Computed properties of HfWO5 (I4mm)

The starting structure is that of Ta2O5 (I4/mmm), with Ta replaced by equal parts of Hf and W in one ordered arrangement.

How was it computed?
PBE: plane-wave DFT (GPAW), gave the structure
CHGNet 0.3.0: machine-learned potential, relaxed for itself
r2SCAN: meta-GGA DFT (VASP), at the PBE geometry

Computing times, on virtual CPUs of a shared server
Method | k-points | One run
PBE (GPAW) | 8×8×8 | 2.4 min on 6 CPUs
r2SCAN (VASP) | 8×8×8 | not given
CHGNet 0.3.0 | n/a | under 1 s on 1 CPU
One run is the wall time to compute the 7-atom cell from scratch, at fixed geometry with those k-points, plus any analysis of its bands, orbitals and charges, which differs between methods.

A machine-learned potential finds that this structure, once disturbed, distorts and gains at least 66 meV per atom. Spin-orbit coupling is left out of the properties listed below, though the crystal holds W.

Where are the atoms?
data_HfWO5
_symmetry_space_group_name_H-M 'I4mm'
_symmetry_Int_Tables_number 107
_cell_length_a 5.33
_cell_length_b 5.33
_cell_length_c 9.693
_cell_angle_alpha 90
_cell_angle_beta 90
_cell_angle_gamma 90
loop_
_atom_site_label
_atom_site_fract_x
_atom_site_fract_y
_atom_site_fract_z
O1 0 0 0.0099
O2 0.2396 0.2396 0.2475
Hf1 0 0 0.8024
W1 0 0 0.1975

Hf has 5 O at 2.01 to 2.03 Å; W has 5 O at 1.82 to 1.87 Å.

What does the calculation predict?
Property | Method and value
Band gap (eV) | PBE gives 1.56, r2SCAN gives 1.86
Formation energy (eV/atom) | PBE gives −2.565
Volume per atom (Å³) | PBE gives 19.67, CHGNet 0.3.0 gives 19.50

In PBE the gap is direct; the valence edge is mainly O p; the conduction edge is mainly W d and Hf d.

What is known of its stability?
At 0 K, CHGNet 0.3.0 finds it unstable, with imaginary vibration at the zone centre (down to 149i cm⁻¹).